Relaxed structures: Y2Cu2Ga

In Y2Cu2Ga, every Cu atom was replaced by Mn, Ag or Au. Each began in the structure of Y2Cu2Ga, and the atoms and the lattice relaxed within its symmetry.

Y2Cu2Ga (Cmmm), relaxed in r2SCAN+rVV10:
{"group": "Cmmm", "cell": {"a": 4.122, "b": 13.417, "c": 3.544}, "sites": [["Cu", "4j", 0, 0.3015, 0.5], ["Ga", "2c", 0, 0.5, 0.5], ["Y", "4i", 0, 0.1254, 0]]}

Y2Cu2Ga (Cmmm), relaxed in HSE06:
{"group": "Cmmm", "cell": {"a": 4.082, "b": 13.698, "c": 3.623}, "sites": [["Cu", "4j", 0, 0.3023, 0.5], ["Ga", "2c", 0, 0.5, 0.5], ["Y", "4i", 0, 0.124, 0]]}

Y2Cu2Ga (Cmmm), relaxed in HSEsol:
{"group": "Cmmm", "cell": {"a": 4.036, "b": 13.53, "c": 3.583}, "sites": [["Cu", "4j", 0, 0.3025, 0.5], ["Ga", "2c", 0, 0.5, 0.5], ["Y", "4i", 0, 0.1241, 0]]}

Y2Mn2Ga (Cmmm), relaxed in PBEsol:
{"group": "Cmmm", "cell": {"a": 3.463, "b": 12.767, "c": 4.29}, "sites": [["Ga", "2c", 0, 0.5, 0.5], ["Mn", "4j", 0, 0.2967, 0.5], ["Y", "4i", 0, 0.1318, 0]]}

Y2Mn2Ga (Cmmm), relaxed in r2SCAN+rVV10:
{"group": "Cmmm", "cell": {"a": 3.447, "b": 12.825, "c": 4.376}, "sites": [["Ga", "2c", 0, 0.5, 0.5], ["Mn", "4j", 0, 0.2969, 0.5], ["Y", "4i", 0, 0.132, 0]]}

Y2Mn2Ga (Cmmm), relaxed in HSE06:
{"group": "Cmmm", "cell": {"a": 3.407, "b": 12.878, "c": 4.426}, "sites": [["Ga", "2c", 0, 0.5, 0.5], ["Mn", "4j", 0, 0.2968, 0.5], ["Y", "4i", 0, 0.1342, 0]]}

Y2Mn2Ga (Cmmm), relaxed in HSEsol:
{"group": "Cmmm", "cell": {"a": 3.371, "b": 12.755, "c": 4.379}, "sites": [["Ga", "2c", 0, 0.5, 0.5], ["Mn", "4j", 0, 0.2967, 0.5], ["Y", "4i", 0, 0.1336, 0]]}

Y2Ag2Ga (Cmmm), unstable to distortion according to a learned potential, relaxed in PBEsol:
{"group": "Cmmm", "cell": {"a": 4.425, "b": 14.2, "c": 3.419}, "sites": [["Ag", "4j", 0, 0.3056, 0.5], ["Ga", "2c", 0, 0.5, 0.5], ["Y", "4i", 0, 0.1158, 0]]}

Y2Ag2Ga (Cmmm), unstable to distortion according to a learned potential, relaxed in r2SCAN+rVV10:
{"group": "Cmmm", "cell": {"a": 4.428, "b": 14.275, "c": 3.467}, "sites": [["Ag", "4j", 0, 0.3055, 0.5], ["Ga", "2c", 0, 0.5, 0.5], ["Y", "4i", 0, 0.1157, 0]]}

Y2Ag2Ga (Cmmm), unstable to distortion according to a learned potential, relaxed in HSE06:
{"group": "Cmmm", "cell": {"a": 4.478, "b": 14.343, "c": 3.514}, "sites": [["Ag", "4j", 0, 0.3056, 0.5], ["Ga", "2c", 0, 0.5, 0.5], ["Y", "4i", 0, 0.1158, 0]]}

Y2Ag2Ga (Cmmm), unstable to distortion according to a learned potential, relaxed in HSEsol:
{"group": "Cmmm", "cell": {"a": 4.443, "b": 14.147, "c": 3.463}, "sites": [["Ag", "4j", 0, 0.3057, 0.5], ["Ga", "2c", 0, 0.5, 0.5], ["Y", "4i", 0, 0.1162, 0]]}

Y2Au2Ga (Cmmm), relaxed in PBEsol:
{"group": "Cmmm", "cell": {"a": 4.435, "b": 13.944, "c": 3.488}, "sites": [["Au", "4j", 0, 0.3094, 0.5], ["Ga", "2c", 0, 0.5, 0.5], ["Y", "4i", 0, 0.1231, 0]]}

Y2Au2Ga (Cmmm), relaxed in r2SCAN+rVV10:
{"group": "Cmmm", "cell": {"a": 4.447, "b": 14.029, "c": 3.505}, "sites": [["Au", "4j", 0, 0.3093, 0.5], ["Ga", "2c", 0, 0.5, 0.5], ["Y", "4i", 0, 0.1224, 0]]}

Y2Au2Ga (Cmmm), relaxed in HSE06:
{"group": "Cmmm", "cell": {"a": 4.563, "b": 14.017, "c": 3.49}, "sites": [["Au", "4j", 0, 0.3082, 0.5], ["Ga", "2c", 0, 0.5, 0.5], ["Y", "4i", 0, 0.1244, 0]]}

Y2Au2Ga (Cmmm), relaxed in HSEsol:
{"group": "Cmmm", "cell": {"a": 4.524, "b": 13.879, "c": 3.443}, "sites": [["Au", "4j", 0, 0.3081, 0.5], ["Ga", "2c", 0, 0.5, 0.5], ["Y", "4i", 0, 0.1241, 0]]}

Y2Ag2Ga (Cmmm), held on the lattice of Y2Cu2Ga, relaxed in r2SCAN:
{"group": "Cmmm", "cell": {"a": 4.13, "b": 13.471, "c": 3.57}, "sites": [["Ag", "4j", 0, 0.3089, 0.5], ["Ga", "2c", 0, 0.5, 0.5], ["Y", "4i", 0, 0.1151, 0]]}

Y2Ag2Ga (Cmmm), held on the lattice of Y2Cu2Ga, relaxed in PBEsol:
{"group": "Cmmm", "cell": {"a": 4.097, "b": 13.335, "c": 3.527}, "sites": [["Ag", "4j", 0, 0.3092, 0.5], ["Ga", "2c", 0, 0.5, 0.5], ["Y", "4i", 0, 0.1154, 0]]}

Y2Ag2Ga (Cmmm), held on the lattice of Y2Cu2Ga, relaxed in r2SCAN+rVV10:
{"group": "Cmmm", "cell": {"a": 4.122, "b": 13.418, "c": 3.544}, "sites": [["Ag", "4j", 0, 0.3088, 0.5], ["Ga", "2c", 0, 0.5, 0.5], ["Y", "4i", 0, 0.1149, 0]]}

Y2Ag2Ga (Cmmm), held on the lattice of Y2Cu2Ga, relaxed in HSE06:
{"group": "Cmmm", "cell": {"a": 4.081, "b": 13.698, "c": 3.623}, "sites": [["Ag", "4j", 0, 0.3096, 0.5], ["Ga", "2c", 0, 0.5, 0.5], ["Y", "4i", 0, 0.1159, 0]]}

Y2Ag2Ga (Cmmm), held on the lattice of Y2Cu2Ga, relaxed in HSEsol:
{"group": "Cmmm", "cell": {"a": 4.035, "b": 13.531, "c": 3.583}, "sites": [["Ag", "4j", 0, 0.3097, 0.5], ["Ga", "2c", 0, 0.5, 0.5], ["Y", "4i", 0, 0.1157, 0]]}
